Relaxed structures: Mg2SiO4

The amount of Co in Mg2SiO4 was varied, by putting it in place of one Mg atom (6-fold site) in cells of 70, 42 and 28 atoms. In each cell the atoms and the lattice relaxed.

Co substituting for Mg (6-fold site) in Mg2SiO4 (Cmc21), 5% Co, spin-polarized, relaxed in HSE06:
70
Lattice="-6.8968 -4.6941 -0.0023 -6.8968 4.6941 0.0023 0 -0.0045 -9.3578" pbc="T T T"
Mg -6.899 -3.669 -9.341
Mg -11.033 1.025 -9.339
O -8.284 -2.767 -8.03
O -5.517 -2.769 -8.029
O -9.648 1.927 -8.028
O -6.904 1.881 -8.038
O -4.131 1.881 -8.038
Mg -9.679 -1.312 -7.778
Mg -6.902 -1.308 -7.776
Mg -4.133 -1.308 -7.776
Mg -8.253 3.382 -7.775
Co -5.517 3.372 -7.825
O -6.906 -4.617 -6.985
O -5.517 0.04 -6.976
O -11.026 0.077 -6.982
O -8.279 0.051 -6.982
O -2.755 0.051 -6.982
Si -8.281 -3.5 -6.418
Si -5.517 -3.513 -6.424
Si -9.65 1.194 -6.415
Si -6.898 1.173 -6.417
Si -4.137 1.173 -6.417
O -9.668 -2.38 -5.987
O -6.901 -2.373 -5.981
O -4.134 -2.373 -5.981
O -8.263 2.315 -5.985
O -5.517 2.308 -5.996
O -12.414 0.422 -4.891
O -9.651 0.427 -4.886
O -6.894 0.421 -4.885
O -4.141 0.421 -4.885
O -1.384 0.427 -4.886
Mg -11.032 -1.017 -4.683
Mg -8.274 -1.018 -4.673
Mg -5.517 -1.028 -4.69
Mg -2.76 -1.018 -4.673
Mg -6.9 3.677 -4.681
O -9.655 -1.925 -3.353
O -8.277 2.769 -3.351
O -5.517 2.765 -3.362
O -6.897 -1.924 -3.35
O -4.138 -1.924 -3.35
Mg -8.275 -3.387 -3.099
Mg -5.517 -3.387 -3.102
Mg -9.656 1.308 -3.097
Mg -6.897 1.305 -3.1
Mg -4.138 1.305 -3.1
O -11.038 -0.062 -2.32
O -8.278 -0.058 -2.309
O -5.517 -0.057 -2.307
O -2.757 -0.058 -2.309
O -6.894 4.632 -2.318
Si -5.517 3.502 -1.756
Si -9.657 -1.189 -1.743
Si -6.896 -1.191 -1.74
Si -4.139 -1.191 -1.74
Si -8.274 3.505 -1.74
O -8.28 -2.318 -1.305
O -5.517 -2.318 -1.306
O -9.652 2.376 -1.303
O -6.891 2.381 -1.307
O -4.144 2.381 -1.307
O -12.414 -0.405 -0.228
O -9.664 -0.423 -0.212
O -6.898 -0.428 -0.213
O -4.137 -0.428 -0.213
O -1.371 -0.423 -0.212
Mg -8.281 1.012 -0.004
Mg -5.517 1.022 -0.007
Mg -2.754 1.012 -0.004

Co substituting for Mg (6-fold site) in Mg2SiO4 (Cmc21), 5% Co, spin-polarized, relaxed in PBEsol:
70
Lattice="-6.9266 -4.7059 -0.0037 -6.9266 4.7059 0.0037 0 -0.0073 -9.3792" pbc="T T T"
Mg -6.927 -3.683 -9.363
Mg -11.082 1.023 -9.36
O -8.324 -2.774 -8.053
O -5.541 -2.779 -8.054
O -6.929 1.882 -8.058
O -4.153 1.882 -8.058
O -9.685 1.932 -8.049
Co -5.541 3.37 -7.854
Mg -9.735 -1.314 -7.797
Mg -6.934 -1.312 -7.796
Mg -4.148 -1.312 -7.796
Mg -8.274 3.392 -7.793
O -6.933 -4.635 -6.999
O -8.314 0.047 -6.994
O -5.541 0.031 -6.985
O -2.768 0.047 -6.994
O -11.076 0.071 -6.995
Si -8.32 -3.504 -6.431
Si -5.541 -3.534 -6.444
Si -9.689 1.201 -6.427
Si -6.927 1.173 -6.43
Si -4.155 1.173 -6.43
O -9.713 -2.375 -5.996
O -6.933 -2.371 -5.993
O -4.149 -2.371 -5.993
O -8.296 2.331 -5.993
O -5.541 2.328 -6.014
O -12.468 0.421 -4.896
O -9.693 0.429 -4.892
O -6.922 0.424 -4.89
O -4.16 0.424 -4.89
O -1.39 0.429 -4.892
Mg -11.08 -1.027 -4.717
Mg -8.31 -1.023 -4.692
Mg -5.541 -1.039 -4.716
Mg -2.773 -1.023 -4.692
Mg -6.929 3.679 -4.713
O -9.698 -1.927 -3.365
O -6.926 -1.929 -3.361
O -4.156 -1.929 -3.361
O -8.311 2.779 -3.361
O -5.541 2.771 -3.375
Mg -8.31 -3.396 -3.106
Mg -5.541 -3.399 -3.11
Mg -9.699 1.309 -3.103
Mg -6.927 1.306 -3.107
Mg -4.155 1.306 -3.107
O -11.091 -0.058 -2.311
O -8.315 -0.053 -2.312
O -5.541 -0.054 -2.311
O -2.767 -0.053 -2.312
O -6.919 4.648 -2.307
Si -5.541 3.504 -1.759
Si -9.698 -1.193 -1.745
Si -6.924 -1.196 -1.742
Si -4.158 -1.196 -1.742
Si -8.311 3.513 -1.741
O -8.316 -2.333 -1.304
O -5.541 -2.336 -1.304
O -9.693 2.373 -1.301
O -6.922 2.374 -1.305
O -4.161 2.374 -1.305
O -12.468 -0.426 -0.207
O -9.705 -0.425 -0.208
O -6.927 -0.427 -0.209
O -4.155 -0.427 -0.209
O -1.377 -0.425 -0.208
Mg -8.318 1.019 -0.019
Mg -5.541 1.037 -0.014
Mg -2.765 1.019 -0.019

Co substituting for Mg (6-fold site) in Mg2SiO4 (Cmc21), 5% Co, spin-polarized, relaxed in r2SCAN:
70
Lattice="-6.9082 -4.6943 -0.0027 -6.9082 4.6943 0.0027 0 -0.0053 -9.3682" pbc="T T T"
Mg -6.91 -3.665 -9.356
Mg -11.051 1.03 -9.353
O -8.299 -2.764 -8.04
O -5.527 -2.767 -8.039
O -9.662 1.93 -8.037
O -6.914 1.879 -8.047
O -4.139 1.879 -8.047
Mg -9.701 -1.309 -7.786
Mg -6.915 -1.306 -7.784
Mg -4.139 -1.306 -7.784
Mg -8.26 3.385 -7.784
Co -5.527 3.372 -7.842
O -6.917 -4.619 -6.99
O -8.294 0.048 -6.988
O -5.527 0.035 -6.98
O -2.76 0.048 -6.988
O -11.045 0.076 -6.988
Si -8.296 -3.497 -6.423
Si -5.527 -3.516 -6.432
Si -9.665 1.197 -6.42
Si -6.909 1.173 -6.422
Si -4.144 1.173 -6.422
O -9.686 -2.372 -5.991
O -6.914 -2.365 -5.985
O -4.139 -2.365 -5.985
O -8.275 2.322 -5.988
O -5.527 2.315 -6.003
O -12.435 0.422 -4.894
O -9.667 0.429 -4.889
O -6.905 0.422 -4.888
O -4.148 0.422 -4.888
O -1.386 0.429 -4.889
Mg -11.05 -1.023 -4.699
Mg -8.288 -1.023 -4.684
Mg -5.527 -1.035 -4.704
Mg -2.765 -1.023 -4.684
Mg -6.911 3.671 -4.697
O -9.672 -1.927 -3.357
O -6.908 -1.926 -3.354
O -4.145 -1.926 -3.354
O -8.29 2.767 -3.355
O -5.527 2.762 -3.367
Mg -8.289 -3.39 -3.102
Mg -5.527 -3.39 -3.106
Mg -9.673 1.304 -3.1
Mg -6.909 1.301 -3.103
Mg -4.144 1.301 -3.103
O -11.057 -0.06 -2.319
O -8.293 -0.055 -2.31
O -5.527 -0.055 -2.308
O -2.761 -0.055 -2.31
O -6.904 4.634 -2.317
Si -5.527 3.499 -1.759
Si -9.673 -1.191 -1.743
Si -6.907 -1.193 -1.74
Si -4.146 -1.193 -1.74
Si -8.288 3.504 -1.74
O -8.294 -2.325 -1.304
O -5.527 -2.326 -1.304
O -9.667 2.369 -1.302
O -6.902 2.373 -1.305
O -4.151 2.373 -1.305
O -12.435 -0.408 -0.225
O -9.681 -0.424 -0.211
O -6.91 -0.429 -0.211
O -4.143 -0.429 -0.211
O -1.372 -0.424 -0.211
Mg -8.295 1.017 -0.012
Mg -5.527 1.029 -0.013
Mg -2.758 1.017 -0.012

Co substituting for Mg (6-fold site) in Mg2SiO4 (Cmc21), 8.33% Co, spin-polarized, relaxed in HSE06:
42
Lattice="4.1376 -4.6979 -0.0037 -4.1376 -4.6979 -0.0037 0 -0.0074 -9.3606" pbc="T T T"
Mg 1.379 -3.687 -9.354
O -1.372 -7.508 -8.045
O 1.379 -7.477 -8.036
O -0.007 -2.81 -8.041
Co -2.758 -6.02 -7.833
Mg -0.014 -6.014 -7.781
Mg 2.773 -6.014 -7.781
O -0.007 -9.33 -6.979
O 1.379 -4.654 -6.983
O -1.372 -4.632 -6.975
Si -2.758 -3.519 -6.426
Si 0 -3.519 -6.418
Si 2.759 -3.519 -6.418
O -0.007 -7.077 -5.991
O -1.372 -2.379 -5.987
O 1.379 -2.386 -5.997
O -2.758 -4.273 -4.891
O 0.004 -4.273 -4.886
O 2.754 -4.273 -4.886
Mg -1.377 -5.716 -4.69
Mg 1.379 -5.723 -4.689
Mg -0.002 -1.018 -4.687
O 0 -6.623 -3.356
O -1.379 -1.925 -3.352
O 1.379 -1.928 -3.363
Mg -2.758 -3.388 -3.104
Mg -0.001 -3.39 -3.102
Mg 2.759 -3.39 -3.102
O -1.381 -4.758 -2.319
O 1.379 -4.756 -2.312
O 0.002 -0.06 -2.315
Si -2.758 -5.893 -1.761
Si 0.001 -5.887 -1.747
Si 2.758 -5.887 -1.747
O -1.383 -7.014 -1.313
O 1.379 -7.017 -1.31
O 0.004 -2.316 -1.309
O -2.758 -5.106 -0.232
O -0.004 -5.124 -0.216
O 2.762 -5.124 -0.216
Mg 0 -8.37 -0.008
Mg -1.38 -3.672 -0.004

Co substituting for Mg (6-fold site) in Mg2SiO4 (Cmc21), 8.33% Co, spin-polarized, relaxed in PBEsol:
42
Lattice="4.1541 -4.7074 -0.006 -4.1541 -4.7074 -0.006 0 -0.0119 -9.3809" pbc="T T T"
O -1.382 -7.527 -8.068
O 1.385 -7.494 -8.063
O -0.003 -2.82 -8.062
Co -2.769 -6.042 -7.866
Mg -0.023 -6.026 -7.803
Mg 2.793 -6.026 -7.803
O -0.006 -9.355 -6.996
O 1.385 -4.672 -6.991
O -1.379 -4.648 -6.99
Si -2.769 -3.536 -6.447
Si 0.001 -3.526 -6.431
Si 2.768 -3.526 -6.431
O -0.01 -7.083 -6.004
O -1.375 -2.375 -5.998
O 1.385 -2.375 -6.015
O -2.769 -4.283 -4.9
O 0.005 -4.281 -4.892
O 2.765 -4.281 -4.892
Mg -1.383 -5.736 -4.724
Mg 1.385 -5.742 -4.719
Mg -0.002 -1.028 -4.718
O -0.001 -6.635 -3.369
O -1.384 -1.927 -3.363
O 1.385 -1.934 -3.377
Mg -2.769 -3.397 -3.114
Mg -0.002 -3.4 -3.109
Mg 2.771 -3.4 -3.109
O -1.392 -4.763 -2.313
O 1.385 -4.761 -2.316
O 0.008 -0.055 -2.307
Si -2.769 -5.912 -1.768
Si 0.002 -5.901 -1.75
Si 2.768 -5.901 -1.75
O -1.388 -7.041 -1.314
O 1.385 -7.043 -1.311
O 0.004 -2.333 -1.308
O -2.769 -5.135 -0.214
O -0.002 -5.133 -0.214
O 2.772 -5.133 -0.214
Mg 0.002 -8.388 -0.015
Mg -1.387 -3.681 -0.009
Mg 1.385 -3.672 -0.006

Co substituting for Mg (6-fold site) in Mg2SiO4 (Cmc21), 8.33% Co, spin-polarized, relaxed in r2SCAN:
42
Lattice="4.1439 -4.6977 -0.0044 -4.1439 -4.6977 -0.0044 0 -0.0088 -9.3713" pbc="T T T"
Mg 1.381 -3.681 -9.372
O -1.375 -7.509 -8.055
O -0.007 -2.812 -8.051
O 1.381 -7.476 -8.047
Co -2.763 -6.019 -7.851
Mg -0.018 -6.011 -7.791
Mg 2.781 -6.011 -7.791
O -0.007 -9.332 -6.985
O 1.381 -4.659 -6.987
O -1.374 -4.634 -6.98
Si -2.763 -3.521 -6.434
Si 0 -3.518 -6.423
Si 2.762 -3.518 -6.423
O -0.009 -7.069 -5.996
O -1.372 -2.372 -5.991
O 1.381 -2.378 -6.004
O -2.763 -4.272 -4.895
O 0.005 -4.272 -4.889
O 2.758 -4.272 -4.889
Mg -1.379 -5.723 -4.707
Mg 1.381 -5.73 -4.705
Mg -0.002 -1.025 -4.703
O 0 -6.625 -3.361
O -1.381 -1.927 -3.356
O 1.381 -1.931 -3.369
Mg -2.763 -3.391 -3.108
Mg -0.001 -3.394 -3.105
Mg 2.764 -3.394 -3.105
O -1.384 -4.755 -2.319
O 1.381 -4.754 -2.313
O 0.003 -0.057 -2.314
Si -2.763 -5.897 -1.764
Si 0.001 -5.888 -1.748
Si 2.762 -5.888 -1.748
O -1.386 -7.021 -1.312
O 1.381 -7.024 -1.31
O 0.005 -2.323 -1.308
O -2.763 -5.109 -0.23
O -0.004 -5.125 -0.215
O 2.767 -5.125 -0.215
Mg 0 -8.365 -0.014
Mg -1.382 -3.667 -0.01

Co substituting for Mg (6-fold site) in Mg2SiO4 (Cmc21), 12.5% Co, spin-polarized, relaxed in HSE06:
28
Lattice="-1.3795 -4.7026 -0.0056 5.5163 0.0005 0 -2.7581 0.0108 9.3634" pbc="T T T"
Mg 4.14 -3.674 0.02
O 0.012 -2.801 1.32
O 2.745 -2.811 1.32
Co 4.135 -1.317 1.536
Mg 1.38 -1.311 1.583
O -1.37 -4.631 2.389
O 1.369 -4.636 2.397
Si 0.003 -3.507 2.947
Si 2.754 -3.529 2.936
O -1.38 -2.374 3.366
O 1.378 -2.375 3.372
O -0.002 -4.262 4.481
O 2.759 -4.269 4.474
Mg 0 -1.01 4.675
Mg 2.758 -1.011 4.667
O -1.379 -1.915 6.007
O 1.379 -1.917 6.004
Mg -2.758 -3.381 6.256
Mg 0 -3.38 6.263
O 2.758 -0.051 7.049
O 0 -0.046 7.054
Si -1.381 -1.176 7.618
Si 1.381 -1.186 7.607
O -2.759 -2.309 8.054
O 0.002 -2.304 8.055
O 1.381 -0.401 9.136
O -1.381 -0.415 9.152
Mg -1.383 -3.668 9.338

Co substituting for Mg (6-fold site) in Mg2SiO4 (Cmc21), 12.5% Co, spin-polarized, relaxed in PBEsol:
28
Lattice="-1.3808 -4.7082 -0.0086 5.5368 -0.004 -0.0001 -2.7685 0.0191 9.3816" pbc="T T T"
Mg 4.16 -3.673 0.018
O 0.017 -2.803 1.318
O 2.763 -2.814 1.318
Co 4.158 -1.327 1.524
Mg 1.392 -1.307 1.584
O -1.374 -4.641 2.396
O 1.38 -4.643 2.402
Si 2.77 -3.544 2.934
Si 0.009 -3.501 2.954
O -1.378 -2.356 3.366
O 1.39 -2.362 3.381
O 0.001 -4.262 4.492
O 2.774 -4.271 4.486
Mg -0.001 -1.014 4.66
Mg 2.766 -1.02 4.65
O -1.386 -1.909 6.013
O 1.382 -1.916 6.01
Mg -2.77 -3.382 6.266
Mg -0.002 -3.382 6.273
O 0.002 -0.035 7.081
O 2.762 -0.042 7.075
Si -1.388 -1.173 7.636
Si 1.385 -1.19 7.623
O -2.771 -2.317 8.073
O -0.003 -2.316 8.075
O -1.388 -0.407 9.174
O 1.386 -0.412 9.174
Mg -1.382 -3.666 9.345

Co substituting for Mg (6-fold site) in Mg2SiO4 (Cmc21), 12.5% Co, spin-polarized, relaxed in r2SCAN:
28
Lattice="-1.3806 -4.7018 -0.0066 5.524 -0.0004 0.0001 -2.7618 0.0133 9.374" pbc="T T T"
Mg 4.147 -3.666 0.015
O 0.014 -2.8 1.321
O 2.75 -2.812 1.321
Co 4.143 -1.316 1.529
Mg 1.384 -1.307 1.585
O -1.371 -4.632 2.395
O 1.372 -4.637 2.403
Si 2.76 -3.531 2.939
Si 0.004 -3.502 2.953
O -1.38 -2.364 3.37
O 1.382 -2.365 3.378
O -0.001 -4.259 4.488
O 2.764 -4.266 4.481
Mg 0 -1.014 4.668
Mg 2.762 -1.017 4.659
O -1.381 -1.915 6.013
O 1.38 -1.918 6.009
Mg -2.762 -3.382 6.262
Mg -0.001 -3.381 6.27
O 0 -0.041 7.066
O 2.761 -0.047 7.061
Si -1.383 -1.175 7.628
Si 1.382 -1.187 7.616
O -2.764 -2.314 8.065
O 0.001 -2.31 8.066
O 1.383 -0.402 9.15
O -1.383 -0.414 9.164
Mg -1.384 -3.661 9.342
